Tl2ZrCl4IBr (Cm)

Tl2ZrCl4IBr was modelled from Tl2ZrCl4Br2 (C2/m) by replacing 50% of the Br by I in an ordered pattern.

r2SCAN: meta-GGA DFT (our DFT code), gave the structure
HSE06: hybrid DFT (our DFT code), at the r2SCAN geometry
PBEsol: plane-wave DFT (our DFT code), relaxed for itself

Computing times, on virtual CPUs of a shared AMD EPYC server
Method | k-points | One run
r2SCAN (our DFT code) | 5×5×5 | 1.8 min on 1 CPU
PBEsol (our DFT code) | 5×5×5 | 66 s on 1 CPU
rSCAN (VASP) | 5×5×5 | not given
HSE06 (our DFT code) | 3×3×3 | 75 s on 1 CPU
DSH (VASP) | 3×3×3 | not given
One run is the wall time to compute the 9-atom cell from scratch, at fixed geometry with those k-points, plus any analysis of its bands, orbitals and charges, which differs between methods. One run of DSH (VASP) leaves out the run for its permittivity.

Spin-orbit coupling is left out of the properties listed below, though the crystal holds I and Tl. The formation energy's elemental references include the Br2 molecule and the I2 molecule.

Property | Method and value
Band gap (eV) | r2SCAN gives 2.86, HSE06 gives 3.50, PBEsol gives 2.43
Formation energy (eV/atom) | r2SCAN gives −1.619, PBEsol gives −1.409
Volume per atom (Å³) | r2SCAN gives 32.16, PBEsol gives 30.58
Bulk modulus (GPa) | PBEsol gives 12
Harmonic-mean electron mass (m_e) | r2SCAN gives 1.869, PBEsol gives 1.528
Mean electronic permittivity | r2SCAN gives 3.97, PBEsol gives 4.55

In r2SCAN the gap is indirect; the valence edge is mainly I p; the conduction edge is mainly Zr d. The hybrid DSH in the program VASP disagrees on the band gap, giving 4.59 eV.

At 0 K, r2SCAN finds a vibration that is very soft or unstable.

The crystal is monoclinic (Cm). Its primitive cell in extended XYZ format, in Å:
9
Lattice="6.5829 -3.5911 0.1571 6.5829 3.5911 0.1571 -4.198 0 6.021" pbc="T T T"
Cl 3.671 -1.859 4.955
Cl 5.318 1.857 1.329
Cl 5.318 -1.857 1.329
Cl 3.671 1.859 4.955
I 1.983 0 2.032
Br 7.081 0 4.383
Zr 8.928 0 6.261
Tl -0.082 0 4.899
Tl 8.953 0 1.531

Zr has 1 Br at 2.63, 4 Cl at 2.46 to 2.47 and 1 I at 2.92 Å.